Relaxed structures: Pb6S3SeTe2

Films of Pb6S3SeTe2 with (100) faces were cut to different thicknesses. Each has the bulk's composition, and bare surfaces. Indices refer to the conventional cell of the ordered crystal (C2/m). The in-plane lattice was held at the bulk's, and all atoms relaxed.

The (100) surface of Pb6S3SeTe2 (C2/m), 6.6 Å film, relaxed in PBE:
12
Lattice="12.4655 0 0 0 4.4022 0 0 0 17.5499" pbc="T T F"
Te 0.186 2.201 6.264
Pb 8.885 2.201 6.742
Pb 3.068 2.201 6.821
S 6.329 2.201 6.942
Pb 0.04 0 8.6
S 3.114 0 8.775
Se 9.346 0 8.775
Pb 6.187 0 8.95
S 12.364 2.201 10.608
Pb 3.159 2.201 10.729
Pb 9.808 2.201 10.807
Te 6.042 2.201 11.286

The (100) surface of Pb6S3SeTe2 (C2/m), 13.2 Å film, relaxed in PBE:
24
Lattice="12.4655 0 0 0 4.4022 0 0 0 24.1556" pbc="T T F"
Te 0.073 2.201 6.343
Pb 3.261 2.201 6.619
S 6.307 2.201 6.729
Pb 9.128 2.201 6.671
S 3.212 0 8.336
Pb 0.051 0 8.459
Pb 6.192 0 8.467
Se 9.39 0 8.532
Pb 2.91 2.201 10.918
Te 6.223 2.201 11.11
Pb 9.472 2.201 11.159
S 12.428 2.201 11.197
Te 3.118 0 13.046
S 9.379 0 12.959
Pb 12.334 0 12.996
Pb 6.431 0 13.238
Se 12.416 2.201 15.624
Pb 3.149 2.201 15.689
Pb 9.29 2.201 15.697
S 6.129 2.201 15.819
S 3.034 0 17.427
Pb 0.213 0 17.485
Pb 6.08 0 17.537
Te 9.268 0 17.813

The (100) surface of Pb6S3SeTe2 (C2/m), 19.8 Å film, relaxed in PBE:
36
Lattice="12.4655 0 0 0 4.4022 0 0 0 30.7613" pbc="T T F"
Te 0.043 2.201 6.419
S 6.29 2.201 6.728
Pb 8.982 2.201 6.747
Pb 3.088 2.201 6.781
S 3.109 0 8.549
Pb 6.114 0 8.534
Pb 12.412 0 8.585
Se 9.315 0 8.658
Pb 2.831 2.201 10.902
Te 6.264 2.201 11.033
S 0.044 2.201 11.096
Pb 9.367 2.201 11.097
S 9.403 0 13.085
Pb 12.373 0 13.077
Te 3.153 0 13.168
Pb 6.361 0 13.33
Pb 9.379 2.201 15.212
S 6.227 2.201 15.381
Se 12.46 2.201 15.381
Pb 3.075 2.201 15.549
Pb 6.094 0 17.431
Te 9.302 0 17.593
Pb 0.082 0 17.685
S 3.051 0 17.677
Pb 3.087 2.201 19.664
Te 6.191 2.201 19.728
S 12.411 2.201 19.665
Pb 9.624 2.201 19.859
Se 3.14 0 22.103
Pb 0.042 0 22.177
Pb 6.341 0 22.228
S 9.345 0 22.212
Pb 3.472 2.201 24.014
S 6.164 2.201 24.033
Pb 9.366 2.201 23.981
Te 12.412 2.201 24.342
